Relaxed structures: KLaHf2Se6

In KLaHf2Se6, every Hf atom was replaced by Ti, Zr or Sn. Each began in the structure of KLaHf2Se6, and the atoms and the lattice relaxed within its symmetry.

KLaTi2Se6 (P4/mmm), held on the lattice of KLaHf2Se6, relaxed in PBEsol (VASP):
{"group": "P4/mmm", "cell": {"a": 5.137, "c": 10.242}, "sites": [["K", "1a", 0, 0, 0], ["La", "1b", 0, 0, 0.5], ["Se", "1c", 0.5, 0.5, 0], ["Se", "1d", 0.5, 0.5, 0.5], ["Se", "4i", 0, 0.5, 0.2858], ["Ti", "2h", 0.5, 0.5, 0.2504]]}
